Computed properties of Ba2SrNa (Cmmm)

Ba2SrNa was built from Ba2SrCa (Cmmm) by replacing Ca by Na.

How was it computed?
Structure relaxed by r2SCAN in our DFT code. Relaxed separately: PBEsol (our DFT code).

Computing times, on virtual CPUs of a shared AMD EPYC server
Method | k-points | One run
r2SCAN (our DFT code) | 10×10×3 | 50 s on 1 CPU
PBEsol (our DFT code) | 10×10×3 | 32 s on 1 CPU
OFR2 (VASP) | 10×10×3 | not given
rSCAN (GPAW) | 10×10×3 | not given
HSE06 (our DFT code) | 8×8×3 | 50 s on 4 CPUs
One run is the wall time to compute the 4-atom cell from scratch, at fixed geometry with those k-points, plus any analysis of its bands, orbitals and charges, which differs between methods.

The cell's proportions changed by 51% as it relaxed. To within 0.02 Å, the relaxed crystal has the higher symmetry P4/mmm. In a test of crystals so near a higher symmetry, about one in twenty had stopped over 1 meV per atom short of its minimum. The plasma energy is the unscreened one, from the bands' slopes on the Fermi surface, which was sampled on a fine grid of its own, and not on the k-mesh. It is not the plasmon's energy, which is shifted by transitions between bands. Among metals that have been measured, Drude fits to optical data mostly come within 10% of such values for simple and noble metals. They are up to about 40% lower for transition metals and their compounds, and lower still for strongly correlated ones. The mean over directions is a root mean square. The resistivity is only the part that phonons cause in a perfect, ordered crystal, by the Boltzmann equation with harmonic phonons and no thermal expansion. In tests, half of 74 compounds measured 1.1 to 2 times r2SCAN's value, or 1.2 to 2.1 times PBEsol's, in part from their defects. A quarter measured more, carbides often several times as much, and a few about a third less than was computed. The mean over directions is the inverse of the mean conductivity, and is near a polycrystal's value.

Where are the atoms?
The crystal is orthorhombic (Cmmm). Its primitive cell in POSCAR format:
Ba2SrNa
1.0
3.1644 -3.1627 0
3.1644 3.1627 0
0 0 11.559
Na Sr Ba
1 1 2
Direct
0.5 0.5 0.5
0.5 0.5 0
0 0 0.2757
0 0 0.7243

What does the calculation predict?
Method | Formation energy (eV/atom) | Volume per atom (Å³) | Resistivity from phonons at 300 K (mean over directions), in μΩ cm | Drude plasma energy (mean over directions), in eV
r2SCAN | 0.013 | 57.84 | 49.6 | 2.57
PBEsol | 0.023 | 52.92 | 67.5 | 2.44

It has no band gap in r2SCAN. It has none in HSE06 either. Local-orbital optB88-vdW in the program CP2K has no result, as it relaxes the parent to another structure. Local-orbital AM05 in the program SIESTA has no result, as it relaxes the crystal to another structure.

What is known of its stability?
At 0 K, r2SCAN finds no imaginary vibration in a supercell of 72 atoms, though PBEsol finds almost no stiffness against one strain.